Relaxed structures: ZnCd3Te4

In ZnCd3Te4, every Te atom was replaced by S or Se. Each began in the structure of ZnCd3Te4, and the atoms and the lattice relaxed within its symmetry.

ZnCd3Te4 (P-43m), relaxed in WC (SIESTA):
{"group": "P-43m", "cell": {"a": 6.409}, "sites": [["Cd", "3c", 0, 0.5, 0.5], ["Te", "4e", 0.2403, 0.2403, 0.2403], ["Zn", "1a", 0, 0, 0]]}

ZnCd3S4 (P-43m), relaxed in WC (SIESTA):
{"group": "P-43m", "cell": {"a": 5.728}, "sites": [["Cd", "3c", 0, 0.5, 0.5], ["S", "4e", 0.2377, 0.2377, 0.2377], ["Zn", "1a", 0, 0, 0]]}

ZnCd3Se4 (P-43m), relaxed in WC (SIESTA):
{"group": "P-43m", "cell": {"a": 5.995}, "sites": [["Cd", "3c", 0, 0.5, 0.5], ["Se", "4e", 0.2387, 0.2387, 0.2387], ["Zn", "1a", 0, 0, 0]]}
